Computed properties of MgRu4Ga3 (R-3m)

MgRu4Ga3 was built from MgCo4Ga3 (R-3m) by replacing Co by Ru.

We optimised the atoms and lattice with plane-wave r2SCAN in VASP, keeping the symmetry. We then ran RPA@r2SCAN (VASP) on the result. For comparison we relaxed it with the machine-learned potential PET-OMat-S.

Computing times, on virtual CPUs of a shared Intel Xeon server
Method | k-points | One run
r2SCAN (VASP) | 12×12×12 | not given
r2SCAN (GPAW) | 12×12×12 | 27 min on 8 CPUs
OFR2 (VASP) | 12×12×12 | not given
RPA@r2SCAN (VASP) | n/a | not given
PET-OMat-S | n/a | under 1 s on 1 CPU
PBEsol+DMFT (w2dynamics) | 10×10×10 | not given
One run is the wall time to compute the 8-atom cell from scratch, at fixed geometry with those k-points, plus any analysis of its bands, orbitals and charges, which differs between methods. The RPA's time for a cell covers about twenty starts of its program, on the primitive cell and several k-meshes, which count as one run. DMFT's k-points and times are for primitive cells, which can have fewer atoms, and one run covers its bands and all the iterations of its loop.

The RPA's numerical error is about 5 meV per atom in a crystal with a clear gap and 15 in one without, or at times three times that, so it doesn't resolve smaller differences. The density of states is a broadened average over interpolated bands, and can be 20% or more from the value at the Fermi level itself.

Property | Method and value
Formation energy (eV/atom) | r2SCAN gives −0.243, RPA@r2SCAN gives −0.237, PET-OMat-S gives −0.177
Volume per atom (Å³) | r2SCAN gives 13.82, PET-OMat-S gives 14.23
Bulk modulus (GPa) | PET-OMat-S gives 168
Density of states at E_F (states/eV per atom) | r2SCAN gives 0.98

It has no band gap in r2SCAN, and the states at the Fermi level are mainly Ru d. Dynamical mean-field theory (PBEsol+DMFT in w2dynamics; U = 4.7 eV and J = 0.62 eV on Ru d) describes the paramagnet at 600 K. Such results depend on U and J. The paramagnet is a Fermi liquid. It has a mass enhancement of 1.3 and no large unscreened d moment.

At 0 K, PET-OMat-S finds no imaginary vibration in a supercell of 32 atoms.

{"space_group": "R-3m (No. 166, hexagonal axes)", "abc_angstrom": [4.275, 4.275, 20.951], "angles": [90, 90, 120], "sites": [["Mg", "3a", 0, 0, 0], ["Ru", "6c", 0, 0, 0.13], ["Ru", "6c", 0, 0, 0.379], ["Ga", "3b", 0, 0, 0.5], ["Ga", "6c", 0, 0, 0.2548]]}